Relaxed structures: IrPt2Cu

In IrPt2Cu, every Cu atom was replaced by Fe, Ni or Ag. Each began in the structure of IrPt2Cu, and the atoms and the lattice relaxed within its symmetry.

IrPt2Cu (Pmmm), relaxed in optB88-vdW (VASP):
{"group": "Pmmm", "cell": {"a": 2.758, "b": 3.897, "c": 5.448}, "sites": [["Cu", "1c", 0, 0, 0.5], ["Ir", "1a", 0, 0, 0], ["Pt", "2t", 0.5, 0.5, 0.2519]]}

IrPt2Cu (Pmmm), relaxed in vdW-DF-cx (SIESTA):
{"group": "Pmmm", "cell": {"a": 2.723, "b": 3.854, "c": 5.385}, "sites": [["Cu", "1c", 0, 0, 0.5], ["Ir", "1a", 0, 0, 0], ["Pt", "2t", 0.5, 0.5, 0.2517]]}

IrPt2Fe (Pmmm), spin-polarized, not the ground state, relaxed in r2SCAN (VASP) (doubtful):
{"group": "Pmmm", "cell": {"a": 2.71, "b": 3.917, "c": 5.448}, "sites": [["Fe", "1c", 0, 0, 0.5], ["Ir", "1a", 0, 0, 0], ["Pt", "2t", 0.5, 0.5, 0.2509]]}

IrPt2Fe (Pmmm), spin-polarized, not the ground state, relaxed in HSE06 (our DFT code) (doubtful):
{"group": "Pmmm", "cell": {"a": 2.727, "b": 3.892, "c": 5.478}, "sites": [["Fe", "1c", 0, 0, 0.5], ["Ir", "1a", 0, 0, 0], ["Pt", "2t", 0.5, 0.5, 0.2512]]}

IrPt2Ni (Pmmm), spin-polarized, relaxed in r2SCAN (VASP) (doubtful):
{"group": "Pmmm", "cell": {"a": 2.726, "b": 3.83, "c": 5.383}, "sites": [["Ir", "1a", 0, 0, 0], ["Ni", "1c", 0, 0, 0.5], ["Pt", "2t", 0.5, 0.5, 0.2541]]}

IrPt2Ni (Pmmm), spin-polarized, relaxed in HSE06 (our DFT code) (doubtful):
{"group": "Pmmm", "cell": {"a": 2.727, "b": 3.878, "c": 5.449}, "sites": [["Ir", "1a", 0, 0, 0], ["Ni", "1c", 0, 0, 0.5], ["Pt", "2t", 0.5, 0.5, 0.2511]]}

IrPt2Ag (Pmmm), relaxed in PBEsol (our DFT code):
{"group": "Pmmm", "cell": {"a": 2.745, "b": 3.933, "c": 5.592}, "sites": [["Ag", "1c", 0, 0, 0.5], ["Ir", "1a", 0, 0, 0], ["Pt", "2t", 0.5, 0.5, 0.2388]]}

IrPt2Ag (Pmmm), relaxed in optB88-vdW (VASP):
{"group": "Pmmm", "cell": {"a": 2.784, "b": 4.003, "c": 5.677}, "sites": [["Ag", "1c", 0, 0, 0.5], ["Ir", "1a", 0, 0, 0], ["Pt", "2t", 0.5, 0.5, 0.2386]]}

IrPt2Ag (Pmmm), relaxed in HSE06 (our DFT code):
{"group": "Pmmm", "cell": {"a": 2.756, "b": 3.96, "c": 5.604}, "sites": [["Ag", "1c", 0, 0, 0.5], ["Ir", "1a", 0, 0, 0], ["Pt", "2t", 0.5, 0.5, 0.2358]]}

IrPt2Ag (Pmmm), relaxed in vdW-DF-cx (SIESTA):
{"group": "Pmmm", "cell": {"a": 2.755, "b": 3.943, "c": 5.627}, "sites": [["Ag", "1c", 0, 0, 0.5], ["Ir", "1a", 0, 0, 0], ["Pt", "2t", 0.5, 0.5, 0.2379]]}

IrPt2Ag (Pmmm), held on the lattice of IrPt2Cu, relaxed in PBEsol (our DFT code):
{"group": "Pmmm", "cell": {"a": 2.715, "b": 3.833, "c": 5.372}, "sites": [["Ag", "1c", 0, 0, 0.5], ["Ir", "1a", 0, 0, 0], ["Pt", "2t", 0.5, 0.5, 0.2432]]}

IrPt2Ag (Pmmm), held on the lattice of IrPt2Cu, relaxed in r2SCAN (VASP):
{"group": "Pmmm", "cell": {"a": 2.733, "b": 3.86, "c": 5.398}, "sites": [["Ag", "1c", 0, 0, 0.5], ["Ir", "1a", 0, 0, 0], ["Pt", "2t", 0.5, 0.5, 0.243]]}

IrPt2Ag (Pmmm), held on the lattice of IrPt2Cu, relaxed in HSE06 (our DFT code):
{"group": "Pmmm", "cell": {"a": 2.736, "b": 3.844, "c": 5.371}, "sites": [["Ag", "1c", 0, 0, 0.5], ["Ir", "1a", 0, 0, 0], ["Pt", "2t", 0.5, 0.5, 0.2415]]}
